Trigonal K5HBr4 from first principles

K5HBr4 was modelled from Li5HF4 (R-3m) by replacing Li by K, then replacing F by Br.

Structure relaxed by HSE06 in the program VASP. Also run on that structure: HLE17 (VASP). Relaxed separately: r2SCAN (VASP) and the machine-learned potential PET-MAD-S 1.6.

Computing times, on virtual CPUs of a shared Intel Xeon server
Method | k-points | One run
HSE06 (VASP) | 4×4×4 | 18 min on 16 CPUs
r2SCAN (VASP) | 7×7×7 | 5.5 min on 8 CPUs
HLE17 (VASP) | 7×7×7 | 27 min on 6 CPUs
LAK (VASP) | 7×7×7 | 46 min on 6 CPUs
DSH (VASP) | 4×4×4 | 16 min on 16 CPUs
PET-MAD-S 1.6 | n/a | under 1 s on 1 CPU
One run is the wall time to compute the 10-atom cell from scratch, at fixed geometry with those k-points, plus any analysis of its bands, orbitals and charges, which differs between methods. One run of DSH (VASP) leaves out the run for its permittivity. Semilocal runs correct the energies, forces and stresses of HSE06 (VASP) for a coarse k-mesh, and a single run's time leaves them out.

The formation energy's elemental references include the Br2 molecule. HLE17 is the meta-GGA TPSS with its exchange raised by a quarter and its correlation halved, for band gaps. The HSE06 k-mesh is coarse, which can put its gap about 0.05 eV off.

The crystal is trigonal (R-3m). Its primitive cell in extended XYZ format, in Å:
10
Lattice="-2.2974 -3.9793 0 2.2974 -3.9793 0 0 2.6528 18.8392" pbc="T T T"
H 0 -2.653 9.42
K 0 0 0
K 0 0 10.963
K 0 -5.306 7.877
K 0 -2.653 3.945
K 0 -2.653 14.894
Br 0 0 5.916
Br 0 -5.306 12.924
Br 0 0 16.867
Br 0 -5.306 1.973

Property | Method and value
Band gap (eV) | HSE06 gives 4.19, r2SCAN gives 3.78, HLE17 gives 4.64
Formation energy (eV/atom) | HSE06 gives −1.569, r2SCAN gives −1.705, PET-MAD-S 1.6 gives −1.720
Volume per atom (Å³) | HSE06 gives 34.45, r2SCAN gives 33.62, PET-MAD-S 1.6 gives 33.61
Bulk modulus (GPa) | PET-MAD-S 1.6 gives 14
Harmonic-mean electron mass (m_e) | r2SCAN gives 0.422
Harmonic-mean hole mass (m_e) | r2SCAN gives 6.07
Highest TO phonon at Γ (cm⁻¹) | PET-MAD-S 1.6 gives 592

In HSE06 the gap is indirect; the conduction edge is mainly Br s and K s. The hybrid DSH in the program VASP disagrees on the band gap, giving 6.34 eV.

At 0 K, local-orbital PBEsol in the program SIESTA finds no imaginary vibration at the zone centre.